BaLaCuS3 (Cmcm)

BaLaCuS3 was derived from BaYCuS3 (Cmcm) by replacing Y by La.

How was it computed?
VASP relaxed the cell in r2SCAN, with PBE PAW potentials (S, Cu, Ba_sv_GW, La), a 520 eV cutoff, Gaussian smearing of 0.02 eV. That geometry also served for the hybrid HSE06 (VASP). A copy was also relaxed with PBEsol (VASP).

Computing times, on virtual CPUs of a shared AMD EPYC server
Method | k-points | One run
r2SCAN (VASP) | 7×7×3 | 8.8 min on 16 CPUs
PBEsol (VASP) | 7×7×3 | 6 min on 4 CPUs
mBEEF (VASP) | 7×7×3 | 23 min on 4 CPUs
HSE06 (VASP) | 4×4×2 | 15 min on 16 CPUs
One run is the wall time to compute the 12-atom cell from scratch, at fixed geometry with those k-points, plus any analysis of its bands, orbitals and charges, which differs between methods.

A machine-learned potential finds that this structure, once disturbed, distorts and gains at least 5 meV per atom. The formation energy's elemental references include the S8 molecule.

What does the calculation predict?
Band gap (eV): r2SCAN gives 1.61, HSE06 gives 2.30, PBEsol gives 1.22
Formation energy (eV/atom): r2SCAN gives −2.002, PBEsol gives −1.775
Volume per atom (Å³): r2SCAN gives 25.21, PBEsol gives 24.11
Harmonic-mean electron mass (m_e): PBEsol gives 0.698
Harmonic-mean hole mass (m_e): PBEsol gives 0.69

In r2SCAN the gap is indirect; the valence edge is mainly Cu d and S p; the conduction edge is mainly La d and Cu d.

What is known of its stability?
At 0 K, the machine-learned potential MACE-MPA-0 finds it unstable against strain.

Where are the atoms?
{"space_group": "Cmcm (No. 63)", "abc_angstrom": [4.147, 13.5, 10.808], "angles": [90, 90, 90], "sites": [["S", "4c", 0, 0.0667, 0.25], ["S", "8f", 0, 0.3647, 0.0764], ["Cu", "4c", 0, 0.4671, 0.25], ["La", "4a", 0, 0, 0], ["Ba", "4c", 0, 0.7446, 0.25]]}

Ba has 6 S at 3.17 to 3.23 Å.